Relaxed structures: Co4Pd3Ni2

In Co4Pd3Ni2, every Ni atom was replaced by Mn, Fe or Pt. Each began in the structure of Co4Pd3Ni2, and the atoms and the lattice relaxed within its symmetry.

Co4Pd3Ni2 (C2/m), spin-polarized, relaxed in r2SCAN:
{"group": "C2/m", "cell": {"a": 10.935, "b": 3.664, "c": 5.806, "beta": 108.34}, "sites": [["Co", "4i", 0.123, 0, 0.6815], ["Co", "4i", 0.1775, 0.5, 0.9986], ["Ni", "4i", 0.2256, 0, 0.331], ["Pd", "2a", 0, 0, 0], ["Pd", "4i", 0.0614, 0.5, 0.3411]]}

Co4Pd3Fe2 (C2/m), spin-polarized, relaxed in r2SCAN:
{"group": "C2/m", "cell": {"a": 11.324, "b": 3.601, "c": 5.898, "beta": 108.11}, "sites": [["Co", "4i", 0.1274, 0, 0.6957], ["Co", "4i", 0.1648, 0.5, 0.9901], ["Fe", "4i", 0.225, 0, 0.3113], ["Pd", "2a", 0, 0, 0], ["Pd", "4i", 0.063, 0.5, 0.3454]]}

Co4Pd3Pt2 (C2/m), held on the lattice of Co4Pd3Ni2, spin-polarized, relaxed in PBEsol:
{"group": "C2/m", "cell": {"a": 10.787, "b": 3.623, "c": 5.796, "beta": 108.14}, "sites": [["Co", "4i", 0.1142, 0, 0.675], ["Co", "4i", 0.1748, 0.5, 0.0027], ["Pd", "2a", 0, 0, 0], ["Pd", "4i", 0.0483, 0.5, 0.3283], ["Pt", "4i", 0.2275, 0, 0.3255]]}
